Computed properties of MgHg2ZnSe4 (C2)

This crystal was built from MgHg2ZnS4 (Pmm2; itself made from ZnS by substitution) by replacing S by Se, then rearranging the Mg and Hg atoms into a pattern of space group C2.

How was it computed?
VASP relaxed the cell in PBEsol, with PBE PAW potentials (Mg, Zn, Se, Hg), a 450 eV cutoff, Gaussian smearing of 0.02 eV. That geometry also served for the hybrid HSE06 (VASP). A copy was also relaxed with the machine-learned potential SevenNet-l3i5.

Computing times, on virtual CPUs of a shared server
Method | k-points | One run
PBEsol (VASP) | 5×5×5 | 3.3 min on 12 CPUs
LAK (VASP) | 5×5×5 | 16 min on 16 CPUs
HSE06 (VASP) | 3×3×3 | 28 min on 16 CPUs
SevenNet-l3i5 | n/a | under 1 s on 1 CPU
One run is the wall time to compute the 16-atom cell from scratch, at fixed geometry with those k-points, plus any analysis of its bands, orbitals and charges, which differs between methods.

Spin-orbit coupling is left out of the properties listed below, though the crystal holds Hg.

Where are the atoms?
The crystal is monoclinic (C2). Its primitive cell in extended XYZ format, in Å:
16
Lattice="-4.1977 4.2037 0 -4.1788 -4.1848 0 4.1883 -0.0095 12.0645" pbc="T T T"
Mg -2.089 -2.092 9.002
Mg 0 0 0.048
Hg -2.099 2.102 8.997
Hg -4.188 0.009 0.027
Hg -2.089 -2.092 3.235
Hg -2.099 2.102 3.169
Se -6.279 -0.004 4.817
Se -2.097 0.023 4.817
Se 0.048 2.093 7.435
Se -0.048 -2.093 7.435
Se 2.156 0.051 10.548
Se -2.156 -0.051 10.548
Se -4.165 -2.133 1.585
Se -4.211 2.151 1.585
Zn 0 0 6.12
Zn -4.188 0.009 6.131

What does the calculation predict?
Property | Method and value
Band gap (eV) | PBEsol gives 0.26, HSE06 gives 1.24
Formation energy (eV/atom) | PBEsol gives −0.552, SevenNet-l3i5 gives −0.570
Volume per atom (Å³) | PBEsol gives 26.49, SevenNet-l3i5 gives 28.04
Bulk modulus (GPa) | SevenNet-l3i5 gives 45

The PBEsol gap is so narrow that the bands may be crossed or inverted.

What is known of its stability?
At 0 K, SevenNet-l3i5 finds no imaginary vibration in a supercell of 64 atoms.